Relaxed structures: AgAl5

In AgAl5, one Al atom in 20 (site 1 of 3) was replaced by Si, Ni or Pb. All runs used one cell of 24 atoms, in which the atoms and the lattice relaxed.

AgAl5 (P-3m1), relaxed in r2SCAN (our DFT code):
{"group": "P-3m1", "cell": {"a": 2.875, "c": 13.544}, "sites": [["Ag", "1a", 0, 0, 0], ["Al", "1b", 0, 0, 0.5], ["Al", "2d", "1/3", "2/3", 0.1672], ["Al", "2d", "1/3", "2/3", 0.6675]]}

AgAl5 (P-3m1), relaxed in PBEsol (VASP):
{"group": "P-3m1", "cell": {"a": 2.886, "c": 13.505}, "sites": [["Ag", "1a", 0, 0, 0], ["Al", "1b", 0, 0, 0.5], ["Al", "2d", "1/3", "2/3", 0.3312], ["Al", "2d", "1/3", "2/3", 0.8351]]}

AgAl5 (P-3m1), relaxed in LDA (our DFT code):
{"group": "P-3m1", "cell": {"a": 2.865, "c": 13.347}, "sites": [["Ag", "1a", 0, 0, 0], ["Al", "1b", 0, 0, 0.5], ["Al", "2d", "1/3", "2/3", 0.1643], ["Al", "2d", "1/3", "2/3", 0.6692]]}

AgAl5 (P-3m1), relaxed in r2SCAN+rVV10 (our DFT code):
{"group": "P-3m1", "cell": {"a": 2.869, "c": 13.523}, "sites": [["Ag", "1a", 0, 0, 0], ["Al", "1b", 0, 0, 0.5], ["Al", "2d", "1/3", "2/3", 0.1668], ["Al", "2d", "1/3", "2/3", 0.6677]]}

AgAl5 (P-3m1), relaxed in HSE06 (our DFT code):
{"group": "P-3m1", "cell": {"a": 2.898, "c": 13.603}, "sites": [["Ag", "1a", 0, 0, 0], ["Al", "1b", 0, 0, 0.5], ["Al", "2d", "1/3", "2/3", 0.3321], ["Al", "2d", "1/3", "2/3", 0.8331]]}

AgAl5 (P-3m1), relaxed in HSE12s (our DFT code):
{"group": "P-3m1", "cell": {"a": 2.893, "c": 13.641}, "sites": [["Ag", "1a", 0, 0, 0], ["Al", "1b", 0, 0, 0.5], ["Al", "2d", "1/3", "2/3", 0.3326], ["Al", "2d", "1/3", "2/3", 0.8323]]}

Si substituting for Al (site 1 of 3) in AgAl5 (P-3m1), 1 in 20, relaxed in r2SCAN (our DFT code):
{"group": "P-3m1", "cell": {"a": 5.681, "c": 13.766}, "sites": [["Ag", "1a", 0, 0, 0], ["Ag", "3e", 0, 0.5, 0], ["Al", "2d", "1/3", "2/3", 0.3333], ["Al", "2d", "1/3", "2/3", 0.8318], ["Al", "3f", 0, 0.5, 0.5], ["Al", "6i", 0.1654, 0.3308, 0.6663], ["Al", "6i", 0.1664, 0.3329, 0.1673], ["Si", "1b", 0, 0, 0.5]]}

Si substituting for Al (site 1 of 3) in AgAl5 (P-3m1), 1 in 20, relaxed in PBEsol (VASP):
{"group": "P-3m1", "cell": {"a": 5.702, "c": 13.727}, "sites": [["Ag", "1a", 0, 0, 0], ["Ag", "3e", 0, 0.5, 0], ["Al", "2d", "1/3", "2/3", 0.332], ["Al", "2d", "1/3", "2/3", 0.8341], ["Al", "3f", 0, 0.5, 0.5], ["Al", "6i", 0.1653, 0.3306, 0.6675], ["Al", "6i", 0.1665, 0.333, 0.1652], ["Si", "1b", 0, 0, 0.5]]}

Si substituting for Al (site 1 of 3) in AgAl5 (P-3m1), 1 in 20, relaxed in LDA (our DFT code):
{"group": "P-3m1", "cell": {"a": 5.657, "c": 13.59}, "sites": [["Ag", "1a", 0, 0, 0], ["Ag", "3e", 0, 0.5, 0], ["Al", "2d", "1/3", "2/3", 0.3317], ["Al", "2d", "1/3", "2/3", 0.8347], ["Al", "3f", 0, 0.5, 0.5], ["Al", "6i", 0.1654, 0.3308, 0.6679], ["Al", "6i", 0.1665, 0.333, 0.1646], ["Si", "1b", 0, 0, 0.5]]}

Si substituting for Al (site 1 of 3) in AgAl5 (P-3m1), 1 in 20, relaxed in r2SCAN+rVV10 (our DFT code):
{"group": "P-3m1", "cell": {"a": 5.67, "c": 13.737}, "sites": [["Ag", "1a", 0, 0, 0], ["Ag", "3e", 0, 0.5, 0], ["Al", "2d", "1/3", "2/3", 0.3331], ["Al", "2d", "1/3", "2/3", 0.8322], ["Al", "3f", 0, 0.5, 0.5], ["Al", "6i", 0.1655, 0.3309, 0.6664], ["Al", "6i", 0.1664, 0.3329, 0.167], ["Si", "1b", 0, 0, 0.5]]}

Si substituting for Al (site 1 of 3) in AgAl5 (P-3m1), 1 in 20, relaxed in HSE06 (our DFT code):
{"group": "P-3m1", "cell": {"a": 5.725, "c": 13.832}, "sites": [["Ag", "1a", 0, 0, 0], ["Ag", "3e", 0, 0.5, 0], ["Al", "2d", "1/3", "2/3", 0.3329], ["Al", "2d", "1/3", "2/3", 0.8319], ["Al", "3f", 0, 0.5, 0.5], ["Al", "6i", 0.1652, 0.3305, 0.6667], ["Al", "6i", 0.1666, 0.3332, 0.1673], ["Si", "1b", 0, 0, 0.5]]}

Si substituting for Al (site 1 of 3) in AgAl5 (P-3m1), 1 in 20, relaxed in HSE12s (our DFT code):
{"group": "P-3m1", "cell": {"a": 5.72, "c": 13.848}, "sites": [["Ag", "1a", 0, 0, 0], ["Ag", "3e", 0, 0.5, 0], ["Al", "2d", "1/3", "2/3", 0.3333], ["Al", "2d", "1/3", "2/3", 0.8311], ["Al", "3f", 0, 0.5, 0.5], ["Al", "6i", 0.1653, 0.3306, 0.6663], ["Al", "6i", 0.1666, 0.3332, 0.1681], ["Si", "1b", 0, 0, 0.5]]}

Ni substituting for Al (site 1 of 3) in AgAl5 (P-3m1), 1 in 20, relaxed in r2SCAN (our DFT code):
{"group": "P-3m1", "cell": {"a": 5.771, "c": 13.181}, "sites": [["Ag", "1a", 0, 0, 0], ["Ag", "3e", 0, 0.5, 0], ["Al", "2d", "1/3", "2/3", 0.3324], ["Al", "2d", "1/3", "2/3", 0.8287], ["Al", "3f", 0, 0.5, 0.5], ["Al", "6i", 0.1629, 0.3258, 0.6606], ["Al", "6i", 0.1663, 0.3327, 0.169], ["Ni", "1b", 0, 0, 0.5]]}

Ni substituting for Al (site 1 of 3) in AgAl5 (P-3m1), 1 in 20, relaxed in PBEsol (VASP):
{"group": "P-3m1", "cell": {"a": 5.79, "c": 13.124}, "sites": [["Ag", "1a", 0, 0, 0], ["Ag", "3e", 0, 0.5, 0], ["Al", "2d", "1/3", "2/3", 0.3315], ["Al", "2d", "1/3", "2/3", 0.8302], ["Al", "3f", 0, 0.5, 0.5], ["Al", "6i", 0.1625, 0.325, 0.661], ["Al", "6i", 0.1664, 0.3327, 0.1672], ["Ni", "1b", 0, 0, 0.5]]}

Ni substituting for Al (site 1 of 3) in AgAl5 (P-3m1), 1 in 20, relaxed in LDA (our DFT code):
{"group": "P-3m1", "cell": {"a": 5.746, "c": 12.972}, "sites": [["Ag", "1a", 0, 0, 0], ["Ag", "3e", 0, 0.5, 0], ["Al", "2d", "1/3", "2/3", 0.3313], ["Al", "2d", "1/3", "2/3", 0.8305], ["Al", "3f", 0, 0.5, 0.5], ["Al", "6i", 0.1622, 0.3244, 0.6609], ["Al", "6i", 0.1664, 0.3328, 0.1668], ["Ni", "1b", 0, 0, 0.5]]}

Ni substituting for Al (site 1 of 3) in AgAl5 (P-3m1), 1 in 20, relaxed in r2SCAN+rVV10 (our DFT code):
{"group": "P-3m1", "cell": {"a": 5.755, "c": 13.167}, "sites": [["Ag", "1a", 0, 0, 0], ["Ag", "3e", 0, 0.5, 0], ["Al", "2d", "1/3", "2/3", 0.3322], ["Al", "2d", "1/3", "2/3", 0.8291], ["Al", "3f", 0, 0.5, 0.5], ["Al", "6i", 0.163, 0.326, 0.6608], ["Al", "6i", 0.1663, 0.3326, 0.1687], ["Ni", "1b", 0, 0, 0.5]]}

Ni substituting for Al (site 1 of 3) in AgAl5 (P-3m1), 1 in 20, relaxed in HSE06 (our DFT code):
{"group": "P-3m1", "cell": {"a": 5.833, "c": 13.156}, "sites": [["Ag", "1a", 0, 0, 0], ["Ag", "3e", 0, 0.5, 0], ["Al", "2d", "1/3", "2/3", 0.3327], ["Al", "2d", "1/3", "2/3", 0.8281], ["Al", "3f", 0, 0.5, 0.5], ["Al", "6i", 0.162, 0.324, 0.6599], ["Al", "6i", 0.1665, 0.333, 0.1689], ["Ni", "1b", 0, 0, 0.5]]}

Ni substituting for Al (site 1 of 3) in AgAl5 (P-3m1), 1 in 20, relaxed in HSE12s (our DFT code):
{"group": "P-3m1", "cell": {"a": 5.825, "c": 13.183}, "sites": [["Ag", "1a", 0, 0, 0], ["Ag", "3e", 0, 0.5, 0], ["Al", "2d", "1/3", "2/3", 0.333], ["Al", "2d", "1/3", "2/3", 0.8272], ["Al", "3f", 0, 0.5, 0.5], ["Al", "6i", 0.1618, 0.3237, 0.6596], ["Al", "6i", 0.1664, 0.3329, 0.1695], ["Ni", "1b", 0, 0, 0.5]]}

Pb substituting for Al (site 1 of 3) in AgAl5 (P-3m1), 1 in 20, relaxed in r2SCAN (our DFT code):
{"group": "P-3m1", "cell": {"a": 5.808, "c": 13.826}, "sites": [["Ag", "1a", 0, 0, 0], ["Ag", "3e", 0, 0.5, 0], ["Al", "2d", "1/3", "2/3", 0.3313], ["Al", "2d", "1/3", "2/3", 0.8402], ["Al", "3f", 0, 0.5, 0.5], ["Al", "6i", 0.1678, 0.3356, 0.1643], ["Al", "6i", 0.1723, 0.3445, 0.6773], ["Pb", "1b", 0, 0, 0.5]]}

Pb substituting for Al (site 1 of 3) in AgAl5 (P-3m1), 1 in 20, relaxed in PBEsol (VASP):
{"group": "P-3m1", "cell": {"a": 5.828, "c": 13.789}, "sites": [["Ag", "1a", 0, 0, 0], ["Ag", "3e", 0, 0.5, 0], ["Al", "2d", "1/3", "2/3", 0.33], ["Al", "2d", "1/3", "2/3", 0.8422], ["Al", "3f", 0, 0.5, 0.5], ["Al", "6i", 0.1678, 0.3355, 0.1619], ["Al", "6i", 0.1718, 0.3437, 0.6785], ["Pb", "1b", 0, 0, 0.5]]}

Pb substituting for Al (site 1 of 3) in AgAl5 (P-3m1), 1 in 20, relaxed in LDA (our DFT code):
{"group": "P-3m1", "cell": {"a": 5.788, "c": 13.624}, "sites": [["Ag", "1a", 0, 0, 0], ["Ag", "3e", 0, 0.5, 0], ["Al", "2d", "1/3", "2/3", 0.3295], ["Al", "2d", "1/3", "2/3", 0.843], ["Al", "3f", 0, 0.5, 0.5], ["Al", "6i", 0.1677, 0.3355, 0.1612], ["Al", "6i", 0.1721, 0.3443, 0.6791], ["Pb", "1b", 0, 0, 0.5]]}

Pb substituting for Al (site 1 of 3) in AgAl5 (P-3m1), 1 in 20, relaxed in r2SCAN+rVV10 (our DFT code):
{"group": "P-3m1", "cell": {"a": 5.793, "c": 13.799}, "sites": [["Ag", "1a", 0, 0, 0], ["Ag", "3e", 0, 0.5, 0], ["Al", "2d", "1/3", "2/3", 0.3312], ["Al", "2d", "1/3", "2/3", 0.8403], ["Al", "3f", 0, 0.5, 0.5], ["Al", "6i", 0.1678, 0.3356, 0.164], ["Al", "6i", 0.1721, 0.3441, 0.6774], ["Pb", "1b", 0, 0, 0.5]]}

Pb substituting for Al (site 1 of 3) in AgAl5 (P-3m1), 1 in 20, relaxed in HSE06 (our DFT code):
{"group": "P-3m1", "cell": {"a": 5.858, "c": 13.866}, "sites": [["Ag", "1a", 0, 0, 0], ["Ag", "3e", 0, 0.5, 0], ["Al", "2d", "1/3", "2/3", 0.3308], ["Al", "2d", "1/3", "2/3", 0.8408], ["Al", "3f", 0, 0.5, 0.5], ["Al", "6i", 0.1679, 0.3359, 0.1642], ["Al", "6i", 0.1728, 0.3455, 0.6777], ["Pb", "1b", 0, 0, 0.5]]}

Pb substituting for Al (site 1 of 3) in AgAl5 (P-3m1), 1 in 20, relaxed in HSE12s (our DFT code):
{"group": "P-3m1", "cell": {"a": 5.841, "c": 13.932}, "sites": [["Ag", "1a", 0, 0, 0], ["Ag", "3e", 0, 0.5, 0], ["Al", "2d", "1/3", "2/3", 0.3315], ["Al", "2d", "1/3", "2/3", 0.8399], ["Al", "3f", 0, 0.5, 0.5], ["Al", "6i", 0.168, 0.3359, 0.1651], ["Al", "6i", 0.1725, 0.345, 0.6771], ["Pb", "1b", 0, 0, 0.5]]}
